Relaxed structures: InGaAs2

One point defect at a time was put into InGaAs2: As-on-Ga antisite; In-on-Ga antisite; As vacancy (next to 1 Ga and 3 In). The perfect cell has 28 atoms. Its lattice was held, and the atoms relaxed.

A neutral As-on-Ga antisite in InGaAs2 (R3m), 28-atom cell, relaxed in PBE (VASP):
{"group": "R3", "cell": {"a": 11.173, "c": 20.742}, "sites": [["As", "3a", 0, 0, 0.3013], ["As", "3a", 0, 0, 0.4237], ["As", "3a", 0, 0, 0.933], ["As", "9b", 0.0427, 0.8069, 0.5989], ["As", "9b", 0.0472, 0.8112, 0.0909], ["As", "9b", 0.1309, 0.4122, 0.9339], ["As", "9b", 0.1432, 0.4299, 0.4228], ["Ga", "9b", 0.0424, 0.8094, 0.971], ["Ga", "9b", 0.1421, 0.4342, 0.3032], ["In", "3a", 0, 0, 0.8044], ["In", "9b", 0.0481, 0.807, 0.4697], ["In", "9b", 0.1415, 0.4266, 0.8054]]}

A neutral In-on-Ga antisite in InGaAs2 (R3m), 28-atom cell, relaxed in r2SCAN (VASP):
{"group": "R3", "cell": {"a": 11.018, "c": 20.472}, "sites": [["As", "3a", 0, 0, 0.0669], ["As", "3a", 0, 0, 0.5699], ["As", "9b", 0.0489, 0.2378, 0.2444], ["As", "9b", 0.0508, 0.2514, 0.7354], ["As", "9b", 0.1402, 0.7119, 0.0662], ["As", "9b", 0.1436, 0.7148, 0.5763], ["Ga", "9b", 0.0444, 0.2348, 0.3636], ["Ga", "9b", 0.144, 0.7123, 0.6957], ["In", "3a", 0, 0, 0.1961], ["In", "3a", 0, 0, 0.6969], ["In", "9b", 0.0487, 0.2408, 0.8637], ["In", "9b", 0.1408, 0.7147, 0.1947]]}

A neutral In-on-Ga antisite in InGaAs2 (R3m), 28-atom cell, relaxed in PBE (VASP):
{"group": "R3", "cell": {"a": 11.173, "c": 20.742}, "sites": [["As", "3a", 0, 0, 0.43], ["As", "3a", 0, 0, 0.9329], ["As", "9b", 0.0454, 0.807, 0.6003], ["As", "9b", 0.0481, 0.8103, 0.0905], ["As", "9b", 0.1331, 0.4157, 0.9312], ["As", "9b", 0.1444, 0.4288, 0.4224], ["Ga", "9b", 0.0457, 0.8106, 0.9709], ["Ga", "9b", 0.1429, 0.4318, 0.303], ["In", "3a", 0, 0, 0.303], ["In", "3a", 0, 0, 0.8038], ["In", "9b", 0.0481, 0.8076, 0.472], ["In", "9b", 0.1413, 0.4259, 0.803]]}

A neutral As vacancy (next to 1 Ga and 3 In) in InGaAs2 (R3m), 28-atom cell, relaxed in r2SCAN (VASP):
{"group": "R3", "cell": {"a": 11.018, "c": 20.472}, "sites": [["As", "3a", 0, 0, 0.4927], ["As", "9b", 0.0475, 0.241, 0.1625], ["As", "9b", 0.0636, 0.2502, 0.6683], ["As", "9b", 0.1397, 0.7262, 0.0038], ["As", "9b", 0.1468, 0.7154, 0.4951], ["Ga", "3a", 0, 0, 0.147], ["Ga", "9b", 0.0493, 0.2354, 0.7879], ["Ga", "9b", 0.1395, 0.7123, 0.1239], ["In", "3a", 0, 0, 0.6224], ["In", "9b", 0.0575, 0.2438, 0.2943], ["In", "9b", 0.181, 0.7026, 0.6253]]}

A neutral As vacancy (next to 1 Ga and 3 In) in InGaAs2 (R3m), 28-atom cell, relaxed in PBE (VASP):
{"group": "R3", "cell": {"a": 11.173, "c": 20.742}, "sites": [["As", "3a", 0, 0, 0.5072], ["As", "9b", 0.0488, 0.8134, 0.1717], ["As", "9b", 0.0594, 0.8065, 0.6629], ["As", "9b", 0.1394, 0.4254, 0.504], ["As", "9b", 0.1465, 0.4167, 0.9984], ["Ga", "3a", 0, 0, 0.8531], ["Ga", "9b", 0.046, 0.8066, 0.5425], ["Ga", "9b", 0.1474, 0.4315, 0.8787], ["In", "3a", 0, 0, 0.3777], ["In", "9b", 0.0361, 0.8468, 0.0416], ["In", "9b", 0.147, 0.4231, 0.3725]]}
